Orthorhombic HfNbSi from first principles

HfNbSi was derived from HfMoSi (Pnma) by replacing Mo by Nb.

How was it computed?
Structure relaxed by PBE in the program GPAW. Relaxed separately: the machine-learned potential MACE-MPA-0.

Computing times, on virtual CPUs of a shared server
Method | k-points | One run
PBE (GPAW) | 5×10×4 | 3.6 min on 6 CPUs
MACE-MPA-0 | n/a | under 1 s on 1 CPU
One run is the wall time to compute the 12-atom cell from scratch, at fixed geometry with those k-points, plus any analysis of its bands, orbitals and charges, which differs between methods.

The density of states is a broadened average over interpolated bands, and can be 20% or more from the value at the Fermi level itself.

Where are the atoms?
The crystal is orthorhombic (Pnma). Its primitive cell in extended XYZ format, in Å:
12
Lattice="6.9878 0 0 0 3.616 0 0 0 8.447" pbc="T T T"
Si 1.759 0.904 5.411
Si 5.229 2.712 3.036
Si 5.253 0.904 7.26
Si 1.735 2.712 1.187
Nb 2.575 2.712 3.724
Nb 4.413 0.904 4.723
Nb 6.069 2.712 0.499
Nb 0.919 0.904 7.948
Hf 0.319 0.904 2.823
Hf 6.669 2.712 5.624
Hf 3.813 0.904 1.4
Hf 3.175 2.712 7.047

What does the calculation predict?
Method | Formation energy (eV/atom) | Volume per atom (Å³) | Bulk modulus (GPa) | Density of states within 0.4 eV of E_F (states/eV per atom)
PBE | −0.728 | 17.79 | n/a | 0.52
MACE-MPA-0 | −0.719 | 17.60 | 169 | n/a

It has no band gap in PBE, and the states at the Fermi level are mainly Nb d and Hf d.

What is known of its stability?
At 0 K, MACE-MPA-0 finds no imaginary vibration in a supercell of 24 atoms.